Relaxed structures: CdHgSe2

In CdHgSe2, every Cd atom was replaced by Mg, Sn or Pb. Each began in the structure of CdHgSe2, and the atoms and the lattice relaxed within its symmetry.

CdHgSe2 (P-4m2), relaxed in RPBE (GPAW):
{"group": "P-4m2", "cell": {"a": 4.469, "c": 6.308}, "sites": [["Cd", "1c", 0.5, 0.5, 0.5], ["Hg", "1a", 0, 0, 0], ["Se", "2g", 0, 0.5, 0.2544]]}

CdHgSe2 (P-4m2), relaxed in LDA (CP2K):
{"group": "P-4m2", "cell": {"a": 4.292, "c": 6.046}, "sites": [["Cd", "1c", 0.5, 0.5, 0.5], ["Hg", "1a", 0, 0, 0], ["Se", "2g", 0, 0.5, 0.2523]]}

MgHgSe2 (P-4m2), relaxed in RPBE (GPAW):
{"group": "P-4m2", "cell": {"a": 4.407, "c": 6.143}, "sites": [["Hg", "1a", 0, 0, 0], ["Mg", "1c", 0.5, 0.5, 0.5], ["Se", "2g", 0, 0.5, 0.2661]]}

MgHgSe2 (P-4m2), relaxed in MS2 (VASP):
{"group": "P-4m2", "cell": {"a": 4.309, "c": 5.939}, "sites": [["Hg", "1a", 0, 0, 0], ["Mg", "1c", 0.5, 0.5, 0.5], ["Se", "2g", 0, 0.5, 0.2637]]}

MgHgSe2 (P-4m2), relaxed in LDA (CP2K):
{"group": "P-4m2", "cell": {"a": 4.283, "c": 5.885}, "sites": [["Hg", "1a", 0, 0, 0], ["Mg", "1c", 0.5, 0.5, 0.5], ["Se", "2g", 0, 0.5, 0.2605]]}

SnHgSe2 (P-4m2), unstable to distortion according to a learned potential, relaxed in RPBE (GPAW):
{"group": "P-4m2", "cell": {"a": 4.67, "c": 6.649}, "sites": [["Hg", "1a", 0, 0, 0], ["Se", "2g", 0, 0.5, 0.2288], ["Sn", "1c", 0.5, 0.5, 0.5]]}

SnHgSe2 (P-4m2), unstable to distortion according to a learned potential, relaxed in MS2 (VASP):
{"group": "P-4m2", "cell": {"a": 4.473, "c": 6.641}, "sites": [["Hg", "1a", 0, 0, 0], ["Se", "2g", 0, 0.5, 0.2242], ["Sn", "1c", 0.5, 0.5, 0.5]]}

SnHgSe2 (P-4m2), unstable to distortion according to a learned potential, relaxed in LDA (CP2K):
{"group": "P-4m2", "cell": {"a": 4.436, "c": 6.495}, "sites": [["Hg", "1a", 0, 0, 0], ["Se", "2g", 0, 0.5, 0.2252], ["Sn", "1c", 0.5, 0.5, 0.5]]}

PbHgSe2 (P-4m2), unstable to distortion according to a learned potential, relaxed in PBEsol (Quantum ESPRESSO):
{"group": "P-4m2", "cell": {"a": 4.534, "c": 6.548}, "sites": [["Hg", "1a", 0, 0, 0], ["Pb", "1c", 0.5, 0.5, 0.5], ["Se", "2g", 0, 0.5, 0.2175]]}

PbHgSe2 (P-4m2), unstable to distortion according to a learned potential, relaxed in RPBE (GPAW):
{"group": "P-4m2", "cell": {"a": 4.714, "c": 6.693}, "sites": [["Hg", "1a", 0, 0, 0], ["Pb", "1c", 0.5, 0.5, 0.5], ["Se", "2g", 0, 0.5, 0.2215]]}

PbHgSe2 (P-4m2), unstable to distortion according to a learned potential, relaxed in MS2 (VASP):
{"group": "P-4m2", "cell": {"a": 4.546, "c": 6.599}, "sites": [["Hg", "1a", 0, 0, 0], ["Pb", "1c", 0.5, 0.5, 0.5], ["Se", "2g", 0, 0.5, 0.2172]]}

PbHgSe2 (P-4m2), unstable to distortion according to a learned potential, relaxed in LDA (CP2K):
{"group": "P-4m2", "cell": {"a": 4.479, "c": 6.464}, "sites": [["Hg", "1a", 0, 0, 0], ["Pb", "1c", 0.5, 0.5, 0.5], ["Se", "2g", 0, 0.5, 0.22]]}

PbHgSe2 (P-4m2), held on the lattice of CdHgSe2, relaxed in PBEsol (Quantum ESPRESSO):
{"group": "P-4m2", "cell": {"a": 4.322, "c": 6.087}, "sites": [["Hg", "1a", 0, 0, 0], ["Pb", "1c", 0.5, 0.5, 0.5], ["Se", "2g", 0, 0.5, 0.2172]]}

PbHgSe2 (P-4m2), held on the lattice of CdHgSe2, relaxed in RPBE (GPAW):
{"group": "P-4m2", "cell": {"a": 4.469, "c": 6.308}, "sites": [["Hg", "1a", 0, 0, 0], ["Pb", "1c", 0.5, 0.5, 0.5], ["Se", "2g", 0, 0.5, 0.2192]]}

PbHgSe2 (P-4m2), held on the lattice of CdHgSe2, relaxed in MS2 (VASP):
{"group": "P-4m2", "cell": {"a": 4.35, "c": 6.128}, "sites": [["Hg", "1a", 0, 0, 0], ["Pb", "1c", 0.5, 0.5, 0.5], ["Se", "2g", 0, 0.5, 0.2156]]}

PbHgSe2 (P-4m2), held on the lattice of CdHgSe2, relaxed in LDA (CP2K):
{"group": "P-4m2", "cell": {"a": 4.292, "c": 6.046}, "sites": [["Hg", "1a", 0, 0, 0], ["Pb", "1c", 0.5, 0.5, 0.5], ["Se", "2g", 0, 0.5, 0.2204]]}
